Relaxed structures: DyCu4In

In DyCu4In, one Dy atom in 4 was replaced by Y or Lu. All runs used one cell of 24 atoms, in which the atoms and the lattice relaxed.

Y substituting for Dy in DyCu4In (F-43m), 1 in 4, spin-polarized, relaxed in PBEsol:
{"group": "P-43m", "cell": {"a": 7.131}, "sites": [["Cu", "4e", 0.3753, 0.3753, 0.3753], ["Cu", "12i", 0.1244, 0.1244, 0.3754], ["Dy", "3c", 0, 0.5, 0.5], ["In", "4e", 0.2505, 0.2505, 0.7495], ["Y", "1a", 0, 0, 0]]}

Y substituting for Dy in DyCu4In (F-43m), 1 in 4, spin-polarized, relaxed in r2SCAN:
{"group": "P-43m", "cell": {"a": 7.186}, "sites": [["Cu", "4e", 0.3754, 0.3754, 0.3754], ["Cu", "12i", 0.1241, 0.1241, 0.3751], ["Dy", "3c", 0, 0.5, 0.5], ["In", "4e", 0.2503, 0.2503, 0.7497], ["Y", "1a", 0, 0, 0]]}

Lu substituting for Dy in DyCu4In (F-43m), 1 in 4, spin-polarized, relaxed in PBEsol:
{"group": "P-43m", "cell": {"a": 7.114}, "sites": [["Cu", "4e", 0.3753, 0.3753, 0.3753], ["Cu", "12i", 0.1235, 0.1235, 0.3735], ["Dy", "3c", 0, 0.5, 0.5], ["In", "4e", 0.2488, 0.2488, 0.7512], ["Lu", "1a", 0, 0, 0]]}

Lu substituting for Dy in DyCu4In (F-43m), 1 in 4, spin-polarized, relaxed in r2SCAN:
{"group": "P-43m", "cell": {"a": 7.168}, "sites": [["Cu", "4e", 0.3752, 0.3752, 0.3752], ["Cu", "12i", 0.1231, 0.1231, 0.3729], ["Dy", "3c", 0, 0.5, 0.5], ["In", "4e", 0.2485, 0.2485, 0.7515], ["Lu", "1a", 0, 0, 0]]}
